Monoclinic BiSb3Se5S from first principles

This crystal was modelled from BiSb3Se6 (R3m; itself made from BiSb3Te6 by substitution) by replacing 16.7% of the Se by S in an ordered pattern.

How was it computed?
VASP relaxed the cell in rev-vdW-DF2, with PBE PAW potentials (S, Se, Sb, Bi_d), a 450 eV cutoff, Gaussian smearing of 0.02 eV. That geometry also served for the hybrid PBEsol0 (VASP).

Computing times, on virtual CPUs of a shared server
Method | k-points | One run
rev-vdW-DF2 (VASP) | 5×3×1 | 4.7 min on 2 CPUs
PBEsol0 (VASP) | 3×2×1 | 5.8 min on 6 CPUs
One run is the wall time to compute the 20-atom cell from scratch, at fixed geometry with those k-points, plus any analysis of its bands, orbitals and charges, which differs between methods.

Spin-orbit coupling is left out of the properties listed below, though the crystal holds Bi. The formation energy's elemental references include the S8 molecule.

Where are the atoms?
The crystal is monoclinic (Pm). Its primitive cell in fractional coordinates:
a, b, c = 4.061, 7.041, 19.105 Å; α, β, γ = 97.14°, 90°, 90°
S 0 0.3938 0.1714
S 0 0.895 0.6768
Se 0.5 0.8915 0.1811
Se 0.5 0.3939 0.6865
Se 0.5 0.6018 0.3138
Se 0 0.1065 0.3141
Se 0.5 0.1025 0.818
Se 0 0.609 0.8178
Se 0 0.0028 0.0006
Se 0.5 0.4977 0.9994
Se 0.5 0 0.5048
Se 0 0.5038 0.5063
Sb 0.5 0.802 0.9
Sb 0 0.2992 0.9016
Sb 0 0.6942 0.1004
Sb 0.5 0.2036 0.0976
Sb 0.5 0.7053 0.6035
Sb 0 0.1963 0.6054
Bi 0 0.7995 0.4003
Bi 0.5 0.3015 0.4007

What does the calculation predict?
Method | Band gap (eV) | Formation energy (eV/atom) | Volume per atom (Å³)
rev-vdW-DF2 | 0.19 | −0.308 | 27.10
PBEsol0 | 1.01 | n/a | n/a

The rev-vdW-DF2 gap is so narrow that the bands may be crossed or inverted. mBJ in the program VASP has no result, as it failed a test of convergence.

What is known of its stability?
Its rev-vdW-DF2 energy of mixing from BiSb3Se6 and BiSb3S6 in the Cm structure is +7 meV/atom.